Trigonal PbSiSb2 from first principles

The starting structure is that of GaN (P6_3mc), with Ga replaced by equal parts of Pb and Si and N replaced by Sb in one ordered arrangement.

How was it computed?
We optimised the atoms and lattice with plane-wave PBE in our DFT code, keeping the symmetry.

Computing times, on virtual CPUs of a shared Intel Xeon (Granite Rapids) server
Method | k-points | One run
PBE (our DFT code) | 10×10×6 | 80 s on 1 CPU
r2SCAN+rVV10 (VASP) | 10×10×6 | not given
One run is the wall time to compute the 4-atom cell from scratch, at fixed geometry with those k-points, plus any analysis of its bands, orbitals and charges, which differs between methods.

A machine-learned potential finds that this structure, once disturbed, distorts and gains at least 55 meV per atom. The density of states is a broadened average over interpolated bands, and can be 20% or more from the value at the Fermi level itself. The Fermi velocity is from interpolated bands, which at times puts it 10 to 20% too low.

Where are the atoms?
The crystal is trigonal (P3m1). Its primitive cell in POSCAR format:
PbSiSb2
1.0
4.8094 0 0
-2.4047 4.165 0
0 0 6.7797
Si Sb Pb
1 2 1
Direct
0 0 0.4342
0 0 0.8269
0.6667 0.3333 0.478
0.6667 0.3333 0.011

What does the calculation predict?
Method | Formation energy (eV/atom) | Volume per atom (Å³) | Density of states at E_F (states/eV per atom) | Mean Fermi velocity (10⁵ m/s)
PBE | 0.301 | 33.95 | 0.30 | 6.6

It has no band gap in PBE. The machine-learned potential SevenNet-0 has no result, as it relaxes the parent to another structure.

What is known of its stability?
In PBE it is unstable against its elements.